Trigonal AlIn3S6 from first principles

This crystal was built from Al2S3 (R-3c) by replacing 75% of the Al by In in an ordered pattern.

Our DFT code relaxed the cell in PBEsol, with our DFT code's soft PAW datasets, plane waves to 420 eV, Gaussian smearing of 0.02 eV. That geometry also served for the hybrid HSE06@PBE (GPAW). A copy was also relaxed with the machine-learned potential MACE-MPA-0.

Computing times, on virtual CPUs of a shared Intel Xeon (Granite Rapids) server
Method | k-points | One run
PBEsol (our DFT code) | 6×6×6 | 1.7 min on 1 CPU
HSE06@PBE (GPAW) | 3×3×3 | not given
MACE-MPA-0 | n/a | under 1 s on 1 CPU
One run is the wall time to compute the 10-atom cell from scratch, at fixed geometry with those k-points, plus any analysis of its bands, orbitals and charges, which differs between methods.

The HSE06@PBE k-mesh misses a band edge, which was reached by a step of 0.11 eV along the PBEsol bands. The formation energy's elemental references include the S8 molecule.

data_AlIn3S6
_symmetry_space_group_name_H-M 'R3'
_symmetry_Int_Tables_number 146
_cell_length_a 6.436
_cell_length_b 6.436
_cell_length_c 17.252
_cell_angle_alpha 90
_cell_angle_beta 90
_cell_angle_gamma 120
loop_
_atom_site_label
_atom_site_fract_x
_atom_site_fract_y
_atom_site_fract_z
In1 0 0 0.1437
Al1 0 0 0.6524
In2 0 0 0.8612
In3 0 0 0.3527
S1 0.0282 0.3242 0.2504
S2 0.3774 0.3297 0.0796

Property | PBEsol | HSE06@PBE | MACE-MPA-0
Band gap (eV) | 0.93 | 1.94 | n/a
Formation energy (eV/atom) | −0.709 | n/a | −0.628
Volume per atom (Å³) | 20.63 | n/a | 21.31
Bulk modulus (GPa) | 84 | n/a | 78
Harmonic-mean electron mass (m_e) | 0.105 | n/a | n/a

In PBEsol the gap is indirect; the valence edge is mainly S p; the conduction edge is mainly In s and S s.

At 0 K, PBEsol finds no imaginary vibration at the zone centre. Its PBEsol energy of mixing from Al2S3 and In2S3 in the R-3c structure is +12 meV/atom.